Computed properties of HfZrCSi (Pm)

This crystal was derived from HfTiCSi (Pm; itself made from TiSi by substitution) by replacing Ti by Zr.

We optimised the atoms and lattice with plane-wave r2SCAN in VASP, keeping the symmetry. For comparison we relaxed it with the machine-learned potential SevenNet-l3i5.

Computing times, on virtual CPUs of a shared AMD EPYC server
Method | k-points | One run
r2SCAN (VASP) | 8×12×6 | not given
r2SCAN (GPAW) | 8×12×6 | 11 min on 8 CPUs
mBEEF (VASP) | 8×12×6 | not given
SevenNet-l3i5 | n/a | under 1 s on 1 CPU
One run is the wall time to compute the 8-atom cell from scratch, at fixed geometry with those k-points, plus any analysis of its bands, orbitals and charges, which differs between methods.

The formation energy's elemental references include diamond-cubic C. The density of states is a broadened average over interpolated bands, and can be 20% or more from the value at the Fermi level itself.

The crystal is monoclinic (Pm). Its primitive cell in extended XYZ format, in Å:
8
Lattice="0 -0.7497 4.9325 3.3539 0 0 0 7.506 -0.0308" pbc="T T T"
C 1.677 3.942 3.788
C 0 2.751 1.104
Si 0 6.722 1.708
Si 1.677 0.079 3.202
Zr 1.677 4.321 1.326
Zr 0 5.492 4.076
Hf 0 2.439 3.573
Hf 1.677 1.278 0.831

At 0 K, SevenNet-l3i5 finds no imaginary vibration in a supercell of 64 atoms.

Formation energy (eV/atom): r2SCAN gives −0.883, SevenNet-l3i5 gives −0.835
Volume per atom (Å³): r2SCAN gives 15.51, SevenNet-l3i5 gives 15.36
Bulk modulus (GPa): SevenNet-l3i5 gives 155
Density of states within 0.4 eV of E_F (states/eV per atom): r2SCAN gives 0.31

It has no band gap in r2SCAN, and the states at the Fermi level are mainly Zr d and Hf d.